Relaxed structures: AgSnCrSe3

Films of AgSnCrSe3 were cut with (010) or (110) faces. Each has the bulk's composition, and bare surfaces. Indices refer to the conventional cell of the ordered crystal (Cmcm). The in-plane lattice was held at the bulk's, and all atoms relaxed.

AgSnCrSe3 (Cmcm), spin-polarized, relaxed in r2SCAN:
{"group": "Cmcm", "cell": {"a": 3.774, "b": 14.617, "c": 10.292}, "sites": [["Ag", "4c", 0, 0.3228, 0.75], ["Cr", "4a", 0, 0, 0], ["Se", "4c", 0, 0.0372, 0.75], ["Se", "8f", 0, 0.3834, 0.5193], ["Sn", "4c", 0, 0.3296, 0.25]]}

The (010) surface of AgSnCrSe3 (Cmcm), 14.4 Å film, spin-polarized, relaxed in r2SCAN:
24
Lattice="10.2924 0 0 0 3.7739 0 0 0 25.3144" pbc="T T F"
Sn 2.573 0 6.423
Ag 7.719 0 6.76
Se 5.327 0 7.281
Se 10.112 0 7.281
Se 2.573 1.887 8.381
Cr 0.019 1.887 8.993
Cr 5.127 1.887 8.993
Se 7.719 1.887 9.558
Se 0.205 0 10.694
Se 4.941 0 10.694
Sn 7.719 0 11.503
Ag 2.573 0 11.584
Ag 7.719 1.887 13.73
Sn 2.573 1.887 13.811
Se 5.351 1.887 14.62
Se 10.088 1.887 14.62
Se 2.573 0 15.756
Cr 5.165 0 16.322
Cr 10.273 0 16.322
Se 7.719 0 16.933
Se 0.18 1.887 18.034
Se 4.966 1.887 18.034
Ag 2.573 1.887 18.554
Sn 7.719 1.887 18.891

The (110) surface of AgSnCrSe3 (Cmcm), 10.8 Å film, spin-polarized, relaxed in r2SCAN:
36
Lattice="10.2924 0 0 0 7.548 0 0 0 22.9719" pbc="T T F"
Se 0.116 1.161 6.43
Se 5.031 1.161 6.43
Ag 2.573 1.77 6.648
Sn 7.719 2.027 6.855
Se 2.573 6.183 7.531
Se 7.719 7.121 7.928
Cr 0.106 6.88 8.057
Cr 5.04 6.88 8.057
Sn 2.573 3.875 8.877
Ag 7.719 3.699 9.18
Se 5.335 4.623 9.159
Se 10.104 4.623 9.159
Ag 2.573 1.093 9.422
Sn 7.719 1.024 10.244
Se 0.246 0.344 10.291
Se 4.901 0.344 10.291
Se 2.573 5.088 11.331
Cr 0 5.666 11.486
Cr 5.146 5.666 11.486
Se 7.719 6.243 11.64
Sn 2.573 2.759 12.728
Se 5.392 3.439 12.681
Se 10.047 3.439 12.681
Ag 7.719 2.69 13.55
Ag 2.573 0.084 13.792
Se 0.188 6.708 13.813
Se 4.958 6.708 13.813
Sn 7.719 7.456 14.095
Cr 5.252 4.451 14.915
Cr 10.186 4.451 14.915
Se 2.573 4.21 15.044
Se 7.719 5.148 15.441
Sn 2.573 1.756 16.117
Ag 7.719 2.013 16.324
Se 5.262 2.623 16.542
Se 10.177 2.623 16.542

The (110) surface of AgSnCrSe3 (Cmcm), 10.8 Å film, spin-polarized, relaxed in PBEsol:
36
Lattice="10.1265 0 0 0 7.4525 0 0 0 22.9719" pbc="T T F"
Se 0.115 1.197 6.508
Se 4.949 1.197 6.508
Ag 2.532 1.821 6.756
Sn 7.595 2.086 6.976
Se 2.532 6.207 7.628
Se 7.595 7.086 8.029
Cr 0.117 6.905 8.162
Cr 4.946 6.905 8.162
Sn 2.532 3.811 8.897
Ag 7.595 3.751 9.226
Se 5.237 4.649 9.164
Se 9.952 4.649 9.164
Ag 2.532 1.008 9.448
Sn 7.595 1.134 10.341
Se 0.238 0.38 10.396
Se 4.825 0.38 10.396
Se 2.532 5.026 11.342
Cr 0 5.594 11.486
Cr 5.063 5.594 11.486
Se 7.595 6.162 11.63
Sn 2.532 2.601 12.631
Se 5.301 3.355 12.576
Se 9.889 3.355 12.576
Ag 7.595 2.727 13.524
Ag 2.532 7.437 13.746
Se 0.174 6.538 13.808
Se 4.889 6.538 13.808
Sn 7.595 7.377 14.075
Cr 5.18 4.282 14.809
Cr 10.01 4.282 14.809
Se 2.532 4.102 14.943
Se 7.595 4.981 15.344
Sn 2.532 1.649 15.996
Ag 7.595 1.914 16.216
Se 5.178 2.538 16.464
Se 10.012 2.538 16.464
